Orthorhombic B5NPAs3 from first principles

B5NPAs3 was derived from Ga5NPAs3 (Imm2; itself made from GaAs by substitution) by replacing Ga by B.

VASP relaxed the cell in HSE06, with PBE PAW potentials (B, N, P, As), a 520 eV cutoff, Gaussian smearing of 0.02 eV, 25% exact exchange screened at 0.2 1/Å, and energies, forces and stresses corrected to twice the k-points along each axis by r2SCAN's change. A copy was also relaxed with r2SCAN (VASP) and the machine-learned potential MACE-MPA-0.

Computing times, on virtual CPUs of a shared Intel Xeon server
Method | k-points | One run
HSE06 (VASP) | 4×4×4 | 8.4 min on 16 CPUs
r2SCAN (VASP) | 8×8×8 | 3.9 min on 2 CPUs
TASK (VASP) | 8×8×8 | 6.5 min on 1 CPU
mBJ (VASP) | 8×8×8 | 52 min on 1 CPU
MACE-MPA-0 | n/a | under 1 s on 1 CPU
One run is the wall time to compute the 10-atom cell from scratch, at fixed geometry with those k-points, plus any analysis of its bands, orbitals and charges, which differs between methods. Semilocal runs correct the energies, forces and stresses of HSE06 (VASP) for a coarse k-mesh, and a single run's time leaves them out.

A machine-learned potential finds that this structure, once disturbed, distorts and gains at least 113 meV per atom. The formation energy's elemental references include orthorhombic P. The HSE06 k-mesh is coarse, which can put its gap about 0.1 eV off.

Orthorhombic, Imm2 (No. 44), with a = 3.193 Å, b = 3.193 Å, c = 22.525 Å
N 2b (1/2, 0, 0.4492)
P 2b (1/2, 0, 0.2535)
B 2a (0, 0, 0.9861), 2a (0, 0, 0.4122), 2a (0, 0, 0.8030), 2a (0, 0, 0.2040), 2a (0, 0, 0.5948)
As 2b (0, 1/2, 0.3576), 2b (0, 1/2, 0.1490), 2b (1/2, 0, 0.0407)

Band gap (eV): HSE06 gives 1.11, r2SCAN gives 0.60
Formation energy (eV/atom): HSE06 gives −0.050, r2SCAN gives −0.053, MACE-MPA-0 gives −0.003
Volume per atom (Å³): HSE06 gives 11.48, r2SCAN gives 11.63, MACE-MPA-0 gives 11.92
Bulk modulus (GPa): MACE-MPA-0 gives 154
Harmonic-mean electron mass (m_e): r2SCAN gives 0.318

In HSE06 the gap is direct; the valence edge is mainly B p and As p. PBEsol in the program VASP disagrees on the band gap, giving 0.22 eV.

At 0 K, MACE-MPA-0 finds no imaginary vibration in a supercell of 40 atoms.